Relaxed structures: SiC

Hydrostatic pressure was applied to SiC. The atoms and the lattice relaxed at each pressure.

SiC (P63mc), at 2 GPa, relaxed in r2SCAN (our DFT code):
{"group": "P6_3mc", "cell": {"a": 3.07, "c": 20.079}, "sites": [["C", "2a", 0, 0, 0.0939], ["C", "2b", "1/3", "2/3", 0.2187], ["C", "2b", "1/3", "2/3", 0.4689], ["C", "2b", "1/3", "2/3", 0.8441], ["Si", "2a", 0, 0, 0.0001], ["Si", "2b", "1/3", "2/3", 0.125], ["Si", "2b", "1/3", "2/3", 0.3752], ["Si", "2b", "1/3", "2/3", 0.7501]]}

SiC (P63mc), at 2 GPa, relaxed in optB88-vdW (VASP):
{"group": "P6_3mc", "cell": {"a": 3.086, "c": 20.186}, "sites": [["C", "2a", 0, 0, 0.0938], ["C", "2b", "1/3", "2/3", 0.2187], ["C", "2b", "1/3", "2/3", 0.4689], ["C", "2b", "1/3", "2/3", 0.8441], ["Si", "2a", 0, 0, 0.0001], ["Si", "2b", "1/3", "2/3", 0.125], ["Si", "2b", "1/3", "2/3", 0.3752], ["Si", "2b", "1/3", "2/3", 0.7501]]}

SiC (P63mc), at 2 GPa, relaxed in r2SCAN+D4 (our DFT code):
{"group": "P6_3mc", "cell": {"a": 3.063, "c": 20.035}, "sites": [["C", "2a", 0, 0, 0.0939], ["C", "2b", "1/3", "2/3", 0.2187], ["C", "2b", "1/3", "2/3", 0.4689], ["C", "2b", "1/3", "2/3", 0.8441], ["Si", "2a", 0, 0, 0.0001], ["Si", "2b", "1/3", "2/3", 0.125], ["Si", "2b", "1/3", "2/3", 0.3752], ["Si", "2b", "1/3", "2/3", 0.7501]]}

SiC (P63mc), at 4 GPa, relaxed in r2SCAN (our DFT code):
{"group": "P6_3mc", "cell": {"a": 3.062, "c": 20.022}, "sites": [["C", "2a", 0, 0, 0.0939], ["C", "2b", "1/3", "2/3", 0.2187], ["C", "2b", "1/3", "2/3", 0.4689], ["C", "2b", "1/3", "2/3", 0.8441], ["Si", "2a", 0, 0, 0.0001], ["Si", "2b", "1/3", "2/3", 0.125], ["Si", "2b", "1/3", "2/3", 0.3752], ["Si", "2b", "1/3", "2/3", 0.7501]]}

SiC (P63mc), at 4 GPa, relaxed in optB88-vdW (VASP):
{"group": "P6_3mc", "cell": {"a": 3.077, "c": 20.125}, "sites": [["C", "2a", 0, 0, 0.0938], ["C", "2b", "1/3", "2/3", 0.2187], ["C", "2b", "1/3", "2/3", 0.4689], ["C", "2b", "1/3", "2/3", 0.8441], ["Si", "2a", 0, 0, 0.0001], ["Si", "2b", "1/3", "2/3", 0.125], ["Si", "2b", "1/3", "2/3", 0.3752], ["Si", "2b", "1/3", "2/3", 0.7501]]}

SiC (P63mc), at 4 GPa, relaxed in r2SCAN+D4 (our DFT code):
{"group": "P6_3mc", "cell": {"a": 3.055, "c": 19.979}, "sites": [["C", "2a", 0, 0, 0.0939], ["C", "2b", "1/3", "2/3", 0.2187], ["C", "2b", "1/3", "2/3", 0.4689], ["C", "2b", "1/3", "2/3", 0.8441], ["Si", "2a", 0, 0, 0.0001], ["Si", "2b", "1/3", "2/3", 0.125], ["Si", "2b", "1/3", "2/3", 0.3752], ["Si", "2b", "1/3", "2/3", 0.7501]]}

SiC (P63mc), at 6 GPa, relaxed in r2SCAN (our DFT code):
{"group": "P6_3mc", "cell": {"a": 3.053, "c": 19.968}, "sites": [["C", "2a", 0, 0, 0.0939], ["C", "2b", "1/3", "2/3", 0.2187], ["C", "2b", "1/3", "2/3", 0.4689], ["C", "2b", "1/3", "2/3", 0.8441], ["Si", "2a", 0, 0, 0.0001], ["Si", "2b", "1/3", "2/3", 0.125], ["Si", "2b", "1/3", "2/3", 0.3752], ["Si", "2b", "1/3", "2/3", 0.7501]]}

SiC (P63mc), at 6 GPa, relaxed in optB88-vdW (VASP):
{"group": "P6_3mc", "cell": {"a": 3.068, "c": 20.067}, "sites": [["C", "2a", 0, 0, 0.0938], ["C", "2b", "1/3", "2/3", 0.2187], ["C", "2b", "1/3", "2/3", 0.4689], ["C", "2b", "1/3", "2/3", 0.8441], ["Si", "2a", 0, 0, 0.0001], ["Si", "2b", "1/3", "2/3", 0.125], ["Si", "2b", "1/3", "2/3", 0.3752], ["Si", "2b", "1/3", "2/3", 0.7501]]}

SiC (P63mc), at 6 GPa, relaxed in r2SCAN+D4 (our DFT code):
{"group": "P6_3mc", "cell": {"a": 3.047, "c": 19.925}, "sites": [["C", "2a", 0, 0, 0.0939], ["C", "2b", "1/3", "2/3", 0.2187], ["C", "2b", "1/3", "2/3", 0.4689], ["C", "2b", "1/3", "2/3", 0.8441], ["Si", "2a", 0, 0, 0.0001], ["Si", "2b", "1/3", "2/3", 0.125], ["Si", "2b", "1/3", "2/3", 0.3752], ["Si", "2b", "1/3", "2/3", 0.7501]]}
